Relaxed structures: HfTiSe2Te2

In HfTiSe2Te2, one Te atom in 12 (site 2 of 4) was replaced by P, I or Bi. All runs used one cell of 36 atoms, in which the atoms and the lattice relaxed.

P substituting for Te (site 2 of 4) in HfTiSe2Te2 (P3m1), 1 in 12, relaxed in r2SCAN+D3(BJ):
{"group": "P31m", "cell": {"a": 6.495, "c": 25.268}, "sites": [["Hf", "3c", 0, 0.3333, 0.2408], ["Hf", "3c", 0, 0.3338, 0.5015], ["P", "1a", 0, 0, 0.7061], ["Se", "1a", 0, 0, 0.1792], ["Se", "2b", "1/3", "2/3", 0.1792], ["Se", "3c", 0, 0.656, 0.8151], ["Se", "3c", 0, 0.6667, 0.3026], ["Se", "3c", 0, 0.6667, 0.059], ["Te", "1a", 0, 0, 0.4285], ["Te", "1a", 0, 0, 0.9353], ["Te", "2b", "1/3", "2/3", 0.4284], ["Te", "2b", "1/3", "2/3", 0.6933], ["Te", "2b", "1/3", "2/3", 0.9356], ["Te", "3c", 0, 0.6679, 0.5744], ["Ti", "3c", 0, 0.3091, 0.7602], ["Ti", "3c", 0, 0.3332, 0.0058]]}

P substituting for Te (site 2 of 4) in HfTiSe2Te2 (P3m1), 1 in 12, relaxed in rVV10:
{"group": "P31m", "cell": {"a": 6.575, "c": 25.391}, "sites": [["Hf", "3c", 0, 0.3333, 0.2407], ["Hf", "3c", 0, 0.3339, 0.5003], ["P", "1a", 0, 0, 0.7062], ["Se", "1a", 0, 0, 0.1783], ["Se", "2b", "1/3", "2/3", 0.1783], ["Se", "3c", 0, 0.6554, 0.8161], ["Se", "3c", 0, 0.6667, 0.0605], ["Se", "3c", 0, 0.6667, 0.3035], ["Te", "1a", 0, 0, 0.4264], ["Te", "1a", 0, 0, 0.9352], ["Te", "2b", "1/3", "2/3", 0.4264], ["Te", "2b", "1/3", "2/3", 0.693], ["Te", "2b", "1/3", "2/3", 0.9355], ["Te", "3c", 0, 0.6681, 0.5742], ["Ti", "3c", 0, 0.3077, 0.7605], ["Ti", "3c", 0, 0.3331, 0.0067]]}

P substituting for Te (site 2 of 4) in HfTiSe2Te2 (P3m1), 1 in 12, relaxed in r2SCAN+D3(BJ)-ATM:
{"group": "P31m", "cell": {"a": 6.505, "c": 25.454}, "sites": [["Hf", "3c", 0, 0.3333, 0.2407], ["Hf", "3c", 0, 0.3337, 0.5015], ["P", "1a", 0, 0, 0.7066], ["Se", "1a", 0, 0, 0.1797], ["Se", "2b", "1/3", "2/3", 0.1797], ["Se", "3c", 0, 0.656, 0.8146], ["Se", "3c", 0, "2/3", 0.3021], ["Se", "3c", 0, 0.6667, 0.0586], ["Te", "1a", 0, 0, 0.429], ["Te", "1a", 0, 0, 0.9358], ["Te", "2b", "1/3", "2/3", 0.429], ["Te", "2b", "1/3", "2/3", 0.6936], ["Te", "2b", "1/3", "2/3", 0.936], ["Te", "3c", 0, 0.6678, 0.5739], ["Ti", "3c", 0, 0.309, 0.7602], ["Ti", "3c", 0, 0.3332, 0.0058]]}

I substituting for Te (site 2 of 4) in HfTiSe2Te2 (P3m1), 1 in 12, relaxed in r2SCAN+D3(BJ):
{"group": "P31m", "cell": {"a": 6.521, "c": 25.796}, "sites": [["Hf", "3c", 0, 0.3332, 0.4953], ["Hf", "3c", 0, 0.3333, 0.24], ["I", "1a", 0, 0, 0.6978], ["Se", "1a", 0, 0, 0.18], ["Se", "2b", "1/3", "2/3", 0.18], ["Se", "3c", 0, 0.6667, 0.3004], ["Se", "3c", 0, 0.6668, 0.0616], ["Se", "3c", 0, 0.676, 0.8183], ["Te", "1a", 0, 0, 0.4241], ["Te", "1a", 0, 0, 0.9411], ["Te", "2b", "1/3", "2/3", 0.4242], ["Te", "2b", "1/3", "2/3", 0.6965], ["Te", "2b", "1/3", "2/3", 0.941], ["Te", "3c", 0, 0.6663, 0.5665], ["Ti", "3c", 0, 0.3336, 0.0098], ["Ti", "3c", 0, 0.3588, 0.7661]]}

I substituting for Te (site 2 of 4) in HfTiSe2Te2 (P3m1), 1 in 12, relaxed in rVV10:
{"group": "P31m", "cell": {"a": 6.598, "c": 25.871}, "sites": [["Hf", "3c", 0, 0.3332, 0.4949], ["Hf", "3c", 0, "1/3", 0.2401], ["I", "1a", 0, 0, 0.6969], ["Se", "1a", 0, 0, 0.179], ["Se", "2b", "1/3", "2/3", 0.179], ["Se", "3c", 0, 0.6667, 0.3015], ["Se", "3c", 0, 0.6668, 0.0628], ["Se", "3c", 0, 0.6768, 0.8191], ["Te", "1a", 0, 0, 0.4226], ["Te", "1a", 0, 0, 0.9405], ["Te", "2b", "1/3", "2/3", 0.4227], ["Te", "2b", "1/3", "2/3", 0.6953], ["Te", "2b", "1/3", "2/3", 0.9403], ["Te", "3c", 0, 0.6662, 0.5673], ["Ti", "3c", 0, 0.3336, 0.0104], ["Ti", "3c", 0, 0.3607, 0.7662]]}

I substituting for Te (site 2 of 4) in HfTiSe2Te2 (P3m1), 1 in 12, relaxed in r2SCAN+D3(BJ)-ATM:
{"group": "P31m", "cell": {"a": 6.534, "c": 25.966}, "sites": [["Hf", "3c", 0, 0.3332, 0.4953], ["Hf", "3c", 0, "1/3", 0.24], ["I", "1a", 0, 0, 0.6982], ["Se", "1a", 0, 0, 0.1804], ["Se", "2b", "1/3", "2/3", 0.1804], ["Se", "3c", 0, 0.6667, 0.2999], ["Se", "3c", 0, 0.6668, 0.0612], ["Se", "3c", 0, 0.6762, 0.8179], ["Te", "1a", 0, 0, 0.4246], ["Te", "1a", 0, 0, 0.9415], ["Te", "2b", "1/3", "2/3", 0.4247], ["Te", "2b", "1/3", "2/3", 0.697], ["Te", "2b", "1/3", "2/3", 0.9414], ["Te", "3c", 0, 0.6663, 0.566], ["Ti", "3c", 0, 0.3336, 0.0097], ["Ti", "3c", 0, 0.3593, 0.7661]]}

Bi substituting for Te (site 2 of 4) in HfTiSe2Te2 (P3m1), 1 in 12, relaxed in r2SCAN+D3(BJ):
{"group": "P31m", "cell": {"a": 6.489, "c": 25.853}, "sites": [["Bi", "1a", 0, 0, 0.6899], ["Hf", "3c", 0, 0.3333, 0.2401], ["Hf", "3c", 0, 0.3336, 0.4961], ["Se", "1a", 0, 0, 0.1798], ["Se", "2b", "1/3", "2/3", 0.1798], ["Se", "3c", 0, 0.6667, 0.3005], ["Se", "3c", 0, 0.6667, 0.0618], ["Se", "3c", 0, 0.6689, 0.8181], ["Te", "1a", 0, 0, 0.4245], ["Te", "1a", 0, 0, 0.9409], ["Te", "2b", "1/3", "2/3", 0.4244], ["Te", "2b", "1/3", "2/3", 0.6964], ["Te", "2b", "1/3", "2/3", 0.9408], ["Te", "3c", 0, 0.6671, 0.5673], ["Ti", "3c", 0, 0.3334, 0.0098], ["Ti", "3c", 0, 0.3334, 0.7669]]}

Bi substituting for Te (site 2 of 4) in HfTiSe2Te2 (P3m1), 1 in 12, relaxed in rVV10:
{"group": "P31m", "cell": {"a": 6.567, "c": 25.943}, "sites": [["Bi", "1a", 0, 0, 0.6888], ["Hf", "3c", 0, 0.3333, 0.2401], ["Hf", "3c", 0, 0.3337, 0.4953], ["Se", "1a", 0, 0, 0.1789], ["Se", "2b", "1/3", "2/3", 0.1789], ["Se", "3c", 0, 0.6667, 0.3016], ["Se", "3c", 0, 0.6667, 0.0631], ["Se", "3c", 0, 0.6694, 0.8191], ["Te", "1a", 0, 0, 0.4228], ["Te", "1a", 0, 0, 0.9404], ["Te", "2b", "1/3", "2/3", 0.4226], ["Te", "2b", "1/3", "2/3", 0.6956], ["Te", "2b", "1/3", "2/3", 0.9404], ["Te", "3c", 0, 0.6672, 0.5677], ["Ti", "3c", 0, 0.3334, 0.0105], ["Ti", "3c", 0, 0.3353, 0.7674]]}

Bi substituting for Te (site 2 of 4) in HfTiSe2Te2 (P3m1), 1 in 12, relaxed in r2SCAN+D3(BJ)-ATM:
{"group": "P31m", "cell": {"a": 6.501, "c": 26.033}, "sites": [["Bi", "1a", 0, 0, 0.6902], ["Hf", "3c", 0, 0.3333, 0.2401], ["Hf", "3c", 0, 0.3336, 0.496], ["Se", "1a", 0, 0, 0.1803], ["Se", "2b", "1/3", "2/3", 0.1803], ["Se", "3c", 0, 0.6667, 0.3001], ["Se", "3c", 0, 0.6667, 0.0614], ["Se", "3c", 0, 0.669, 0.8176], ["Te", "1a", 0, 0, 0.4251], ["Te", "1a", 0, 0, 0.9414], ["Te", "2b", "1/3", "2/3", 0.4249], ["Te", "2b", "1/3", "2/3", 0.6968], ["Te", "2b", "1/3", "2/3", 0.9413], ["Te", "3c", 0, 0.6671, 0.5668], ["Ti", "3c", 0, 0.3334, 0.0098], ["Ti", "3c", 0, 0.3335, 0.7669]]}
